Relaxed structures: In2O3

Films of In2O3 with (010) faces were cut to different thicknesses. Each has the bulk's composition, and bare surfaces. The in-plane lattice was held at the bulk's, and all atoms relaxed.

The (010) surface of In2O3 (Pbcn), 5.6 Å film, relaxed in PBE (Quantum ESPRESSO):
20
Lattice="5.6663 0 0 0 8.0681 0 0 0 18.1267" pbc="T T F"
O 4.25 4.034 6.656
O 5.027 1.158 6.985
O 3.472 6.91 6.985
In 3.061 0.898 7.698
In 5.653 3.048 7.72
In 2.846 5.02 7.72
In 5.438 7.17 7.698
O 2.082 2.795 8.241
O 0.751 5.273 8.241
O 1.417 0 8.686
O 4.25 0 9.441
O 4.915 2.795 9.886
O 3.584 5.273 9.886
In 0.228 0.898 10.429
In 2.82 3.048 10.407
In 0.013 5.02 10.407
In 2.605 7.17 10.429
O 2.194 1.158 11.142
O 0.639 6.91 11.142
O 1.417 4.034 11.471

The (010) surface of In2O3 (Pbcn), 8.4 Å film, relaxed in PBE (Quantum ESPRESSO):
30
Lattice="5.6663 0 0 0 8.0681 0 0 0 20.9234" pbc="T T F"
O 4.25 4.034 6.555
O 5.044 1.129 6.994
O 3.455 6.939 6.994
In 0.005 3.054 7.626
In 2.828 5.014 7.626
In 3.049 0.876 7.744
In 5.451 7.192 7.744
O 2.122 2.792 8.246
O 0.711 5.276 8.246
O 1.417 0 8.847
O 4.25 0 9.478
O 5.025 2.81 9.704
O 3.474 5.258 9.704
In 2.982 3.095 10.402
In 5.517 4.973 10.402
In 0.149 0.939 10.522
In 2.684 7.129 10.522
O 2.192 1.224 11.219
O 0.641 6.844 11.219
O 1.417 4.034 11.446
O 4.25 4.034 12.076
O 4.955 1.242 12.677
O 3.544 6.826 12.677
In 0.216 3.158 13.179
In 2.617 4.91 13.179
In 2.838 0.98 13.297
In 5.661 7.088 13.297
O 2.211 2.905 13.929
O 0.622 5.163 13.929
O 1.417 0 14.369

The (010) surface of In2O3 (Pbcn), 11.2 Å film, relaxed in PBE (Quantum ESPRESSO):
40
Lattice="5.6663 0 0 0 8.0681 0 0 0 23.72" pbc="T T F"
O 4.25 4.034 6.543
O 5.057 1.131 6.993
O 3.442 6.937 6.993
In 0.004 3.064 7.625
In 2.829 5.004 7.625
In 3.06 0.886 7.748
In 5.44 7.182 7.748
O 2.119 2.792 8.26
O 0.714 5.276 8.26
O 1.417 0 8.851
O 4.25 0 9.448
O 5.032 2.845 9.706
O 3.467 5.223 9.706
In 2.968 3.126 10.439
In 5.532 4.942 10.439
In 0.172 0.957 10.475
In 2.661 7.111 10.475
O 2.236 1.243 11.226
O 0.597 6.826 11.226
O 1.417 4.034 11.584
O 4.25 4.034 12.136
O 5.069 1.243 12.494
O 3.43 6.826 12.494
In 3.005 0.957 13.245
In 5.494 7.111 13.245
In 0.135 3.126 13.281
In 2.699 4.942 13.281
O 2.199 2.845 14.014
O 0.634 5.223 14.014
O 1.417 0 14.272
O 4.25 0 14.869
O 4.952 2.792 15.46
O 3.547 5.276 15.46
In 0.227 0.886 15.972
In 2.607 7.182 15.972
In 2.837 3.064 16.095
In 5.663 5.004 16.095
O 2.224 1.131 16.727
O 0.609 6.937 16.727
O 1.417 4.034 17.177
